Relaxed structures: TaRh

In TaRh, every Ta atom was replaced by Ti, V, Nb or W. Each began in the structure of TaRh, and the atoms and the lattice relaxed within its symmetry.

TaRh (Pmma), relaxed in N12 (VASP):
{"group": "Pmma", "cell": {"a": 13.636, "b": 2.84, "c": 4.797}, "sites": [["Rh", "2f", 0.25, 0.5, 0.5396], ["Rh", "4j", 0.0823, 0.5, 0.1755], ["Ta", "2e", 0.25, 0, 0.0533], ["Ta", "4i", 0.0852, 0, 0.6748]]}

TaRh (Pmma), relaxed in r2SCAN+SOC (our DFT code):
{"group": "Pmma", "cell": {"a": 13.698, "b": 2.85, "c": 4.804}, "sites": [["Rh", "2f", 0.25, 0.5, 0.5444], ["Rh", "4j", 0.082, 0.5, 0.1772], ["Ta", "2e", 0.25, 0, 0.0599], ["Ta", "4i", 0.0854, 0, 0.6767]]}

TiRh (Pmma), relaxed in r2SCAN (our DFT code):
{"group": "Pmma", "cell": {"a": 13.322, "b": 2.962, "c": 4.475}, "sites": [["Rh", "2f", 0.25, 0.5, 0.6837], ["Rh", "4j", 0.0922, 0.5, 0.186], ["Ti", "2e", 0.25, 0, 0.1882], ["Ti", "4i", 0.078, 0, 0.6988]]}

TiRh (Pmma), relaxed in PBEsol (our DFT code):
{"group": "Pmma", "cell": {"a": 13.239, "b": 2.941, "c": 4.447}, "sites": [["Rh", "2f", 0.25, 0.5, 0.6826], ["Rh", "4j", 0.0916, 0.5, 0.1862], ["Ti", "2e", 0.25, 0, 0.1858], ["Ti", "4i", 0.078, 0, 0.6972]]}

TiRh (Pmma), relaxed in N12 (VASP):
{"group": "Pmma", "cell": {"a": 13.276, "b": 2.951, "c": 4.444}, "sites": [["Rh", "2f", 0.25, 0.5, 0.6836], ["Rh", "4j", 0.0923, 0.5, 0.1848], ["Ti", "2e", 0.25, 0, 0.1877], ["Ti", "4i", 0.0773, 0, 0.697]]}

TiRh (Pmma), relaxed in r2SCAN+SOC (our DFT code):
{"group": "Pmma", "cell": {"a": 13.323, "b": 2.962, "c": 4.475}, "sites": [["Rh", "2f", 0.25, 0.5, 0.6837], ["Rh", "4j", 0.0922, 0.5, 0.1859], ["Ti", "2e", 0.25, 0, 0.1881], ["Ti", "4i", 0.078, 0, 0.6986]]}

TiRh (Pmma), relaxed in HSEsol (our DFT code):
{"group": "Pmma", "cell": {"a": 13.185, "b": 2.921, "c": 4.433}, "sites": [["Rh", "2f", 0.25, 0.5, 0.6812], ["Rh", "4j", 0.0933, 0.5, 0.181], ["Ti", "2e", 0.25, 0, 0.1862], ["Ti", "4i", 0.0774, 0, 0.6962]]}

VRh (Pmma), unstable to distortion according to a learned potential, relaxed in r2SCAN (our DFT code):
{"group": "Pmma", "cell": {"a": 12.96, "b": 2.718, "c": 4.563}, "sites": [["Rh", "2f", 0.25, 0.5, 0.5461], ["Rh", "4j", 0.0843, 0.5, 0.1735], ["V", "2e", 0.25, 0, 0.0391], ["V", "4i", 0.0831, 0, 0.67]]}

VRh (Pmma), unstable to distortion according to a learned potential, relaxed in PBEsol (our DFT code):
{"group": "Pmma", "cell": {"a": 12.893, "b": 2.7, "c": 4.544}, "sites": [["Rh", "2f", 0.25, 0.5, 0.5433], ["Rh", "4j", 0.0841, 0.5, 0.1747], ["V", "2e", 0.25, 0, 0.035], ["V", "4i", 0.0835, 0, 0.6711]]}

VRh (Pmma), unstable to distortion according to a learned potential, relaxed in N12 (VASP):
{"group": "Pmma", "cell": {"a": 12.902, "b": 2.706, "c": 4.564}, "sites": [["Rh", "2f", 0.25, 0.5, 0.543], ["Rh", "4j", 0.0846, 0.5, 0.1722], ["V", "2e", 0.25, 0, 0.0309], ["V", "4i", 0.0826, 0, 0.6679]]}

VRh (Pmma), unstable to distortion according to a learned potential, relaxed in r2SCAN+SOC (our DFT code):
{"group": "Pmma", "cell": {"a": 12.96, "b": 2.718, "c": 4.563}, "sites": [["Rh", "2f", 0.25, 0.5, 0.5461], ["Rh", "4j", 0.0843, 0.5, 0.1734], ["V", "2e", 0.25, 0, 0.0391], ["V", "4i", 0.083, 0, 0.6699]]}

VRh (Pmma), unstable to distortion according to a learned potential, relaxed in HSEsol (our DFT code):
{"group": "Pmma", "cell": {"a": 12.755, "b": 2.703, "c": 4.5}, "sites": [["Rh", "2f", 0.25, 0.5, 0.5606], ["Rh", "4j", 0.087, 0.5, 0.1656], ["V", "2e", 0.25, 0, 0.0543], ["V", "4i", 0.0776, 0, 0.6556]]}

NbRh (Pmma), relaxed in N12 (VASP):
{"group": "Pmma", "cell": {"a": 13.625, "b": 2.835, "c": 4.811}, "sites": [["Nb", "2e", 0.25, 0, 0.0448], ["Nb", "4i", 0.0846, 0, 0.6705], ["Rh", "2f", 0.25, 0.5, 0.5342], ["Rh", "4j", 0.0828, 0.5, 0.1722]]}

NbRh (Pmma), relaxed in r2SCAN+SOC (our DFT code):
{"group": "Pmma", "cell": {"a": 13.683, "b": 2.843, "c": 4.827}, "sites": [["Nb", "2e", 0.25, 0, 0.0466], ["Nb", "4i", 0.0845, 0, 0.6707], ["Rh", "2f", 0.25, 0.5, 0.5352], ["Rh", "4j", 0.0828, 0.5, 0.1725]]}

WRh (Pmma), relaxed in r2SCAN (our DFT code):
{"group": "Pmma", "cell": {"a": 13.393, "b": 2.735, "c": 4.79}, "sites": [["Rh", "2f", 0.25, 0.5, 0.5024], ["Rh", "4j", 0.084, 0.5, 0.1599], ["W", "2e", 0.25, 0, 0.0006], ["W", "4i", 0.0842, 0, 0.6595]]}

WRh (Pmma), relaxed in PBEsol (our DFT code):
{"group": "Pmma", "cell": {"a": 13.336, "b": 2.725, "c": 4.768}, "sites": [["Rh", "2f", 0.25, 0.5, 0.5028], ["Rh", "4j", 0.0841, 0.5, 0.1604], ["W", "2e", 0.25, 0, 0.0011], ["W", "4i", 0.084, 0, 0.6599]]}

WRh (Pmma), relaxed in N12 (VASP):
{"group": "Pmma", "cell": {"a": 13.371, "b": 2.731, "c": 4.787}, "sites": [["Rh", "2f", 0.25, 0.5, 0.5015], ["Rh", "4j", 0.084, 0.5, 0.1599], ["W", "2e", 0.25, 0, 0.0001], ["W", "4i", 0.0842, 0, 0.6594]]}

WRh (Pmma), relaxed in r2SCAN+SOC (our DFT code):
{"group": "Pmma", "cell": {"a": 13.395, "b": 2.736, "c": 4.789}, "sites": [["Rh", "2f", 0.25, 0.5, 0.5027], ["Rh", "4j", 0.0839, 0.5, 0.1603], ["W", "2e", 0.25, 0, 0.0011], ["W", "4i", 0.0842, 0, 0.66]]}

WRh (Pmma), relaxed in HSE06 (our DFT code):
{"group": "Pmma", "cell": {"a": 13.366, "b": 2.723, "c": 4.764}, "sites": [["Rh", "2f", 0.25, 0.5, 0.5043], ["Rh", "4j", 0.0839, 0.5, 0.1608], ["W", "2e", 0.25, 0, 0.003], ["W", "4i", 0.0844, 0, 0.6594]]}

WRh (Pmma), relaxed in HSEsol (our DFT code):
{"group": "Pmma", "cell": {"a": 13.283, "b": 2.707, "c": 4.733}, "sites": [["Rh", "2f", 0.25, 0.5, 0.5044], ["Rh", "4j", 0.0839, 0.5, 0.161], ["W", "2e", 0.25, 0, 0.0035], ["W", "4i", 0.0844, 0, 0.6596]]}

VRh (Pmma), held on the lattice of TaRh, relaxed in r2SCAN (our DFT code):
{"group": "Pmma", "cell": {"a": 13.697, "b": 2.848, "c": 4.807}, "sites": [["Rh", "2f", 0.25, 0.5, 0.5479], ["Rh", "4j", 0.0839, 0.5, 0.1747], ["V", "2e", 0.25, 0, 0.0507], ["V", "4i", 0.0852, 0, 0.6691]]}

VRh (Pmma), held on the lattice of TaRh, relaxed in PBEsol (our DFT code):
{"group": "Pmma", "cell": {"a": 13.621, "b": 2.833, "c": 4.785}, "sites": [["Rh", "2f", 0.25, 0.5, 0.5468], ["Rh", "4j", 0.0835, 0.5, 0.177], ["V", "2e", 0.25, 0, 0.0442], ["V", "4i", 0.0855, 0, 0.6709]]}

VRh (Pmma), held on the lattice of TaRh, relaxed in N12 (VASP):
{"group": "Pmma", "cell": {"a": 13.638, "b": 2.839, "c": 4.797}, "sites": [["Rh", "2f", 0.25, 0.5, 0.5477], ["Rh", "4j", 0.0843, 0.5, 0.1748], ["V", "2e", 0.25, 0, 0.0377], ["V", "4i", 0.0842, 0, 0.6668]]}

VRh (Pmma), held on the lattice of TaRh, relaxed in r2SCAN+SOC (our DFT code):
{"group": "Pmma", "cell": {"a": 13.698, "b": 2.85, "c": 4.804}, "sites": [["Rh", "2f", 0.25, 0.5, 0.5479], ["Rh", "4j", 0.0839, 0.5, 0.1745], ["V", "2e", 0.25, 0, 0.0506], ["V", "4i", 0.0852, 0, 0.6689]]}

VRh (Pmma), held on the lattice of TaRh, relaxed in HSEsol (our DFT code):
{"group": "Pmma", "cell": {"a": 13.595, "b": 2.818, "c": 4.765}, "sites": [["Rh", "2f", 0.25, 0.5, 0.574], ["Rh", "4j", 0.0878, 0.5, 0.1717], ["V", "2e", 0.25, 0, 0.0895], ["V", "4i", 0.0742, 0, 0.6484]]}
